Orthorhombic Ge3Sn3N8 from first principles

Ge3Sn3N8 was built from Ge3Si3N8 (Imm2; itself made from Si3N4 by substitution) by replacing Si by Sn.

We optimised the atoms and lattice with plane-wave PBE in VASP, keeping the symmetry. We then ran the hybrid HSE06@PBE (GPAW) on the result. For comparison we relaxed it with the machine-learned potential PET-MAD-S 1.6.

Computing times, on virtual CPUs of a shared server
Method | k-points | One run
PBE (VASP) | 6×6×6 | not given
HSE06@PBE (GPAW) | 4×4×4 | 9.6 min on 8 CPUs
PET-MAD-S 1.6 | n/a | under 1 s on 1 CPU
One run is the wall time to compute the 14-atom cell from scratch, at fixed geometry with those k-points, plus any analysis of its bands, orbitals and charges, which differs between methods.

The crystal is orthorhombic (Imm2). Its primitive cell in fractional coordinates:
a, b, c = 6.189, 6.189, 6.189 Å; α, β, γ = 119.57°, 120.23°, 90.17°
N 0.8709 0.1523 0.2814
N 0.3745 0.1432 0.7686
N 0.8596 0.6128 0.2468
N 0.366 0.6128 0.7532
N 0.4103 0.1453 0.265
N 0.8803 0.1453 0.735
N 0.3745 0.6059 0.2314
N 0.8709 0.5895 0.7186
Sn 0.6243 0.874 0.2497
Sn 0.6243 0.3746 0.7503
Sn 0.0037 0.0037 0
Ge 0.1198 0.3734 0.7464
Ge 0.627 0.3734 0.2536
Ge 0.244 0.744 0.5

At 0 K, PET-MAD-S 1.6 finds no imaginary vibration at the zone centre. In PBE it is unstable against its elements.

Band gap (eV): PBE gives 0.24, HSE06@PBE gives 1.25
Formation energy (eV/atom): PBE gives 0.220, PET-MAD-S 1.6 gives 0.070
Volume per atom (Å³): PBE gives 11.99, PET-MAD-S 1.6 gives 11.58
Bulk modulus (GPa): PET-MAD-S 1.6 gives 201

The PBE gap is so narrow that the bands may be crossed or inverted.